Crystal record: Pr2Mn3Sb3O14 (C2/m)

The starting structure is Materials Project mp-1219879.

Method
VASP relaxed the atoms and the lattice in PBE+U, with PBE PAW potentials (O, Mn_pv, Sb, Pr_3), a 520 eV cutoff, Gaussian smearing of 0.05 eV, U = 3.9 eV on Mn d and 4×4×4 k-points along the computed cell's own vectors. r2SCAN was run once at that geometry, with no U, from the same starting spins. The spins are collinear and spin–orbit coupling is left out, so no moment has an orbital part. An atom's moment is the part within a sphere round it, so the atoms' moments needn't add up to the cell's. In a test, such moments on V to Ni lay typically 0.2 to 0.4 μB from measured ordered moments. In a test, a search of spin orders like the one below ended with antiparallel spins for three in four known antiferromagnets, and with parallel ones for seven in eight ferromagnets.

Computing times, on virtual CPUs of a shared Intel Xeon server
Method | k-points | Work | Runs | Total CPU time
PBE+U (VASP) | 4×4×4 | 1 cell of 22 atoms, relaxed | 6 | 3.1 h
r2SCAN (VASP) | 4×4×4 | 1 cell of 22 atoms, fixed geometry | 1 | 78 min
A total includes any relaxation, mostly from another method's geometry, and further runs for band edges, spin states, other properties or references, whose cells and meshes can differ.

The 4f electrons of Pr are frozen in the core, as in Pr³⁺, so no computed moment includes theirs. By Hund's rules the free ion has 3.2 μB, from spin and orbit together, and a crystal's field can lower that. The PBE+U formation energy is against the pure elements, each relaxed by the same method but with no U on Mn. It includes the fitted corrections of Wang et al. (2021) that the Materials Project uses: −0.687 eV for each O and −1.668 eV for each Mn. In a test on known compounds, such values lay typically 0.05 eV per atom from measured enthalpies, and over 0.18 in one case of ten. It doesn't show whether the crystal is stable against other compounds.

Structure
The crystal is monoclinic (C2/m). Its 22-atom cell in JSON:
{"lattice_angstrom": [[6.2497, -3.7329, 0.0074], [6.2497, 3.7329, 0.0074], [-4.1589, 0.0, 6.0899]], "species": ["O", "O", "O", "O", "O", "O", "O", "O", "O", "O", "O", "O", "O", "O", "Mn", "Mn", "Mn", "Sb", "Sb", "Sb", "Pr", "Pr"], "fractional": [[0.4121, 0.4121, 0.1496], [0.8249, 0.8249, 0.5588], [0.8227, 0.4328, 0.5834], [0.4168, 0.8278, 0.1762], [0.8278, 0.4168, 0.1762], [0.4328, 0.8227, 0.5834], [0.5879, 0.5879, 0.8504], [0.1751, 0.1751, 0.4412], [0.1773, 0.5672, 0.4166], [0.5832, 0.1722, 0.8238], [0.1722, 0.5832, 0.8238], [0.5672, 0.1773, 0.4166], [0.1065, 0.1065, 0.8583], [0.8935, 0.8935, 0.1417], [0.5, 0.5, 0.5], [0.0, 0.0, 0.0], [0.0, 0.0, 0.5], [0.5, 0.5, 0.0], [0.0, 0.5, 0.5], [0.5, 0.0, 0.5], [0.5, 0.0, 0.0], [0.0, 0.5, 0.0]]}

Spin moments in μB, without the 4f electrons of Pr, in the same order of atoms:
PBE+U: 0.04 0.00 −0.04 0.02 0.02 −0.04 0.04 0.00 −0.04 0.02 0.02 −0.04 0.00 0.00 3.87 4.63 −4.65 0.01 0.01 0.01 0.00 0.00
r2SCAN: 0.05 0.00 −0.03 0.02 0.02 −0.03 0.05 0.00 −0.03 0.02 0.02 −0.03 0.00 0.00 3.75 4.56 −4.58 0.01 0.01 0.01 0.00 0.00

Results
Net spin moment of the 22-atom cell, without the 4f electrons of Pr: PBE+U gives 4.00 μB, r2SCAN gives 4.00 μB
Formation energy: PBE+U gives −2.439 eV/atom
Volume: PBE+U gives 12.93 Å³ per atom

In PBE+U the state given has antiparallel spins that don't cancel, and a gap at the computed k-points. Its spins started with sizes of 5 μB on Mn. The crystal was first relaxed from a start with parallel spins, and two other patterns of signs were then tried at that geometry. The lower lay 2 meV per atom of Mn below the first state, so it was relaxed in its turn and is the one given. The first had parallel spins, with a net moment of 14.00 μB for this cell. So small a difference leaves the true order open. The relaxation kept the symmetry of the atoms and their starting spins. Any distortions of under 0.02 Å were then averaged out.